Orthorhombic Tl2PdClBr3 from first principles

The starting structure is a calculated one from the Open Quantum Materials Database.

Structure relaxed by HSE06 in our DFT code. Also run on that structure: r2SCAN+SOC (our DFT code). Relaxed separately: r2SCAN (our DFT code) and the machine-learned potential PET-OMat-S.

Computing times, on virtual CPUs of a shared AMD EPYC server
Method | k-points | One run
HSE06 (our DFT code) | 6×3×3 | 67 s on 2 CPUs
r2SCAN (our DFT code) | 6×3×3 | 43 s on 1 CPU
r2SCAN+SOC (our DFT code) | 6×3×3 | 67 s on 1 CPU
mBEEF (VASP) | 6×3×3 | not given
HISS (our DFT code) | 3×2×2 | 50 s on 1 CPU
PET-OMat-S | n/a | under 1 s on 1 CPU
One run is the wall time to compute the 7-atom cell from scratch, at fixed geometry with those k-points, plus any analysis of its bands, orbitals and charges, which differs between methods.

The formation energy's elemental references include the Br2 molecule.

Property | Method and value
Band gap (eV) | HSE06 gives 2.04, r2SCAN gives 0.95, r2SCAN+SOC gives 1.13
Formation energy (eV/atom) | HSE06 gives −0.875, r2SCAN gives −0.903, PET-OMat-S gives −0.853
Volume per atom (Å³) | HSE06 gives 35.22, r2SCAN gives 33.77, PET-OMat-S gives 35.68
Bulk modulus (GPa) | PET-OMat-S gives 12
Harmonic-mean electron mass (m_e) | r2SCAN gives 0.751, r2SCAN+SOC gives 0.776
Harmonic-mean hole mass (m_e) | r2SCAN gives 0.55, r2SCAN+SOC gives 0.66
Shear modulus (GPa) | PET-OMat-S gives 6

In HSE06 the gap is indirect.

At 0 K, PBEsol in our DFT code finds no imaginary vibration at the zone centre.

The crystal is orthorhombic (Amm2). Its primitive cell in POSCAR format:
Tl2PdClBr3
1.0
4.4014 0 0
0 5.2076 5.3787
0 -5.2076 5.3787
Cl Br Pd Tl
1 3 1 2
Direct
0.5 0.9667 0.9667
0.5 0.5248 0.5248
0.5 0.5163 0.986
0.5 0.986 0.5163
0.5 0.751 0.751
0 0.7578 0.2428
0 0.2428 0.7578

Tl has 6 Br at 3.47 to 3.49 and 2 Cl at 3.37 Å; Pd has 3 Br at 2.43 to 2.45 and 1 Cl at 2.32 Å.